Relaxed structures: La2PbI2

Sheets with different numbers of (0001) layers were taken from layered La2PbI2, stacked as in the bulk. Indices refer to the conventional cell of the ordered crystal (P-3m1). Each sheet stands free in vacuum, and its atoms and in-plane lattice relaxed.

La2PbI2 (P-3m1), relaxed in rVV10 (our DFT code):
{"group": "P-3m1", "cell": {"a": 4.694, "c": 10.778}, "sites": [["I", "2d", "1/3", "2/3", 0.6484], ["La", "2d", "1/3", "2/3", 0.1701], ["Pb", "1a", 0, 0, 0]]}

La2PbI2 (P-3m1), relaxed in optB86b-vdW (VASP):
{"group": "P-3m1", "cell": {"a": 4.63, "c": 10.816}, "sites": [["I", "2d", "1/3", "2/3", 0.6527], ["La", "2d", "1/3", "2/3", 0.1679], ["Pb", "1a", 0, 0, 0]]}

La2PbI2 (P-3m1), relaxed in r2SCAN+rVV10 (our DFT code):
{"group": "P-3m1", "cell": {"a": 4.649, "c": 10.85}, "sites": [["I", "2d", "1/3", "2/3", 0.6537], ["La", "2d", "1/3", "2/3", 0.1665], ["Pb", "1a", 0, 0, 0]]}

A sheet of La2PbI2 (P-3m1), 1 layer, relaxed in r2SCAN+D3(BJ) (our DFT code):
5
Lattice="4.6522 0 0 -2.3261 4.0289 0 0 0 20.5783" pbc="T T F"
I 0 2.686 6.514
La 2.326 1.343 8.479
Pb 0 0 10.289
La 0 2.686 12.099
I 2.326 1.343 14.064

A sheet of La2PbI2 (P-3m1), 1 layer, relaxed in rVV10 (our DFT code):
5
Lattice="4.6819 0 0 -2.3409 4.0546 0 0 0 20.5783" pbc="T T F"
I 0 2.703 6.476
La 2.341 1.352 8.449
Pb 0 0 10.289
La 0 2.703 12.129
I 2.341 1.352 14.102

A sheet of La2PbI2 (P-3m1), 1 layer, relaxed in optB86b-vdW (VASP):
5
Lattice="4.6215 0 0 -2.3107 4.0023 0 0 0 20.5783" pbc="T T F"
I 0 2.668 6.518
La 2.311 1.334 8.471
Pb 0 0 10.289
La 0 2.668 12.108
I 2.311 1.334 14.06

A sheet of La2PbI2 (P-3m1), 1 layer, relaxed in r2SCAN+rVV10 (our DFT code):
5
Lattice="4.6438 0 0 -2.3219 4.0216 0 0 0 20.5783" pbc="T T F"
I 0 2.681 6.518
La 2.322 1.341 8.48
Pb 0 0 10.289
La 0 2.681 12.098
I 2.322 1.341 14.06

A sheet of La2PbI2 (P-3m1), 2 layers, relaxed in r2SCAN+D3(BJ) (our DFT code):
10
Lattice="4.6551 0 0 -2.3275 4.0314 0 0 0 31.3566" pbc="T T F"
I 0 2.688 6.477
La 2.328 1.344 8.44
Pb 0 0 10.248
La 0 2.688 12.055
I 2.328 1.344 14.004
I 0 2.688 17.352
La 2.328 1.344 19.302
Pb 0 0 21.108
La 0 2.688 22.917
I 2.328 1.344 24.88

A sheet of La2PbI2 (P-3m1), 2 layers, relaxed in rVV10 (our DFT code):
10
Lattice="4.6881 0 0 -2.344 4.06 0 0 0 31.3566" pbc="T T F"
I 0 2.707 6.474
La 2.344 1.353 8.444
Pb 0 0 10.281
La 0 2.707 12.117
I 2.344 1.353 14.076
I 0 2.707 17.28
La 2.344 1.353 19.24
Pb 0 0 21.075
La 0 2.707 22.912
I 2.344 1.353 24.882

A sheet of La2PbI2 (P-3m1), 2 layers, relaxed in optB86b-vdW (VASP):
10
Lattice="4.6233 0 0 -2.3117 4.0039 0 0 0 31.3566" pbc="T T F"
I 0 2.669 6.47
La 2.312 1.335 8.422
Pb 0 0 10.242
La 0 2.669 12.061
I 2.312 1.335 14.01
I 0 2.669 17.347
La 2.312 1.335 19.296
Pb 0 0 21.115
La 0 2.669 22.935
I 2.312 1.335 24.886

A sheet of La2PbI2 (P-3m1), 2 layers, relaxed in r2SCAN+rVV10 (our DFT code):
10
Lattice="4.6465 0 0 -2.3232 4.024 0 0 0 31.3566" pbc="T T F"
I 0 2.683 6.481
La 2.323 1.341 8.441
Pb 0 0 10.249
La 0 2.683 12.056
I 2.323 1.341 14.009
I 0 2.683 17.348
La 2.323 1.341 19.3
Pb 0 0 21.108
La 0 2.683 22.916
I 2.323 1.341 24.876

A sheet of La2PbI2 (P-3m1), 3 layers, relaxed in r2SCAN+D3(BJ) (our DFT code):
15
Lattice="4.6578 0 0 -2.3289 4.0337 0 0 0 42.1349" pbc="T T F"
I 0 2.689 6.46
La 2.329 1.345 8.421
Pb 0 0 10.228
La 0 2.689 12.033
I 2.329 1.345 13.979
I 0 2.689 17.319
La 2.329 1.345 19.264
Pb 0 0 21.067
La 0 2.689 22.871
I 2.329 1.345 24.816
I 0 2.689 28.156
La 2.329 1.345 30.102
Pb 0 0 31.907
La 0 2.689 33.714
I 2.329 1.345 35.674

A sheet of La2PbI2 (P-3m1), 3 layers, relaxed in rVV10 (our DFT code):
15
Lattice="4.6907 0 0 -2.3453 4.0622 0 0 0 42.1349" pbc="T T F"
I 0 2.708 6.481
La 2.345 1.354 8.45
Pb 0 0 10.286
La 0 2.708 12.121
I 2.345 1.354 14.078
I 0 2.708 17.276
La 2.345 1.354 19.233
Pb 0 0 21.067
La 0 2.708 22.902
I 2.345 1.354 24.859
I 0 2.708 28.057
La 2.345 1.354 30.014
Pb 0 0 31.849
La 0 2.708 33.685
I 2.345 1.354 35.654

A sheet of La2PbI2 (P-3m1), 3 layers, relaxed in optB86b-vdW (VASP):
15
Lattice="4.6255 0 0 -2.3127 4.0058 0 0 0 42.1349" pbc="T T F"
I 0 2.671 6.446
La 2.313 1.335 8.396
Pb 0 0 10.215
La 0 2.671 12.033
I 2.313 1.335 13.979
I 0 2.671 17.305
La 2.313 1.335 19.251
Pb 0 0 21.067
La 0 2.671 22.884
I 2.313 1.335 24.83
I 0 2.671 28.156
La 2.313 1.335 30.102
Pb 0 0 31.92
La 0 2.671 33.739
I 2.313 1.335 35.689

A sheet of La2PbI2 (P-3m1), 3 layers, relaxed in r2SCAN+rVV10 (our DFT code):
15
Lattice="4.6485 0 0 -2.3243 4.0258 0 0 0 42.1349" pbc="T T F"
I 0 2.684 6.462
La 2.324 1.342 8.421
Pb 0 0 10.228
La 0 2.684 12.034
I 2.324 1.342 13.985
I 0 2.684 17.312
La 2.324 1.342 19.262
Pb 0 0 21.067
La 0 2.684 22.873
I 2.324 1.342 24.823
I 0 2.684 28.15
La 2.324 1.342 30.101
Pb 0 0 31.907
La 0 2.684 33.714
I 2.324 1.342 35.673
